Relaxed structures: In2GaAl5N8

One point defect at a time was put into In2GaAl5N8: N vacancy (site 7 of 8); N vacancy (site 8 of 8); Al vacancy (site 5 of 5). The perfect cell has 48 atoms. Its lattice was held, and the atoms relaxed.

In2GaAl5N8 (P3m1), relaxed in PBE (Quantum ESPRESSO):
{"group": "P3m1", "cell": {"a": 3.242, "c": 21.212}, "sites": [["Al", "1a", 0, 0, 0.1117], ["Al", "1a", 0, 0, 0.8782], ["Al", "1c", "2/3", "1/3", 0.4983], ["Al", "1c", "2/3", "1/3", 0.7616], ["Al", "1c", "2/3", "1/3", 0.9949], ["Ga", "1a", 0, 0, 0.378], ["In", "1a", 0, 0, 0.6291], ["In", "1c", "2/3", "1/3", 0.2426], ["N", "1a", 0, 0, 0.022], ["N", "1a", 0, 0, 0.286], ["N", "1a", 0, 0, 0.5246], ["N", "1a", 0, 0, 0.7885], ["N", "1c", "2/3", "1/3", 0.1381], ["N", "1c", "2/3", "1/3", 0.4084], ["N", "1c", "2/3", "1/3", 0.6727], ["N", "1c", "2/3", "1/3", 0.9053]]}

A neutral N vacancy (site 7 of 8) in In2GaAl5N8 (P3m1), 48-atom cell, spin-polarized, relaxed in PBE (Quantum ESPRESSO):
{"group": "P31m", "cell": {"a": 5.616, "c": 21.212}, "sites": [["Al", "1a", 0, 0, 0.1215], ["Al", "1a", 0, 0, 0.8899], ["Al", "2b", "1/3", "2/3", 0.1215], ["Al", "2b", "1/3", "2/3", 0.8887], ["Al", "3c", 0, 0.3332, 0.2384], ["Al", "3c", 0, 0.3333, 0.5015], ["Al", "3c", 0, 0.3424, 0.0045], ["Ga", "1a", 0, 0, 0.622], ["Ga", "2b", "1/3", "2/3", 0.6219], ["In", "1a", 0, 0, 0.3708], ["In", "2b", "1/3", "2/3", 0.3709], ["In", "3c", 0, 0.3333, 0.7577], ["N", "1a", 0, 0, 0.2107], ["N", "1a", 0, 0, 0.4746], ["N", "1a", 0, 0, 0.7139], ["N", "2b", "1/3", "2/3", 0.2105], ["N", "2b", "1/3", "2/3", 0.4747], ["N", "2b", "1/3", "2/3", 0.7137], ["N", "2b", "1/3", "2/3", 0.9787], ["N", "3c", 0, 0.3318, 0.0938], ["N", "3c", 0, 0.3318, 0.8657], ["N", "3c", 0, 0.3332, 0.591], ["N", "3c", 0, 0.3335, 0.3266]]}

A neutral N vacancy (site 8 of 8) in In2GaAl5N8 (P3m1), 48-atom cell, spin-polarized, relaxed in PBE (Quantum ESPRESSO):
{"group": "P31m", "cell": {"a": 5.616, "c": 21.212}, "sites": [["Al", "1a", 0, 0, 0.0037], ["Al", "1a", 0, 0, 0.2386], ["Al", "1a", 0, 0, 0.502], ["Al", "2b", "1/3", "2/3", 0.0035], ["Al", "2b", "1/3", "2/3", 0.2385], ["Al", "2b", "1/3", "2/3", 0.5033], ["Al", "3c", 0, 0.6465, 0.8862], ["Al", "3c", 0, 0.6669, 0.1212], ["Ga", "3c", 0, 0.6718, 0.6239], ["In", "1a", 0, 0, 0.7722], ["In", "2b", "1/3", "2/3", 0.7541], ["In", "3c", 0, 0.6663, 0.3716], ["N", "1a", 0, 0, 0.0931], ["N", "1a", 0, 0, 0.3272], ["N", "1a", 0, 0, 0.5912], ["N", "2b", "1/3", "2/3", 0.0929], ["N", "2b", "1/3", "2/3", 0.3271], ["N", "2b", "1/3", "2/3", 0.5935], ["N", "2b", "1/3", "2/3", 0.8604], ["N", "3c", 0, 0.666, 0.4759], ["N", "3c", 0, 0.6666, 0.2106], ["N", "3c", 0, 0.669, 0.9757], ["N", "3c", 0, 0.6827, 0.716]]}

A neutral Al vacancy (site 5 of 5) in In2GaAl5N8 (P3m1), 48-atom cell, spin-polarized, relaxed in PBE (Quantum ESPRESSO):
{"group": "P31m", "cell": {"a": 5.616, "c": 21.212}, "sites": [["Al", "1a", 0, 0, 0.2376], ["Al", "1a", 0, 0, 0.5012], ["Al", "2b", "1/3", "2/3", 0.0076], ["Al", "2b", "1/3", "2/3", 0.2387], ["Al", "2b", "1/3", "2/3", 0.5015], ["Al", "3c", 0, 0.6625, 0.8877], ["Al", "3c", 0, 0.6631, 0.1226], ["Ga", "3c", 0, 0.668, 0.6215], ["In", "1a", 0, 0, 0.7595], ["In", "2b", "1/3", "2/3", 0.756], ["In", "3c", 0, 0.6673, 0.3712], ["N", "1a", 0, 0, 0.1068], ["N", "1a", 0, 0, 0.327], ["N", "1a", 0, 0, 0.5904], ["N", "1a", 0, 0, 0.8638], ["N", "2b", "1/3", "2/3", 0.097], ["N", "2b", "1/3", "2/3", 0.3276], ["N", "2b", "1/3", "2/3", 0.591], ["N", "2b", "1/3", "2/3", 0.858], ["N", "3c", 0, 0.6044, 0.9744], ["N", "3c", 0, 0.6651, 0.2129], ["N", "3c", 0, 0.6666, 0.4749], ["N", "3c", 0, 0.6704, 0.7128]]}
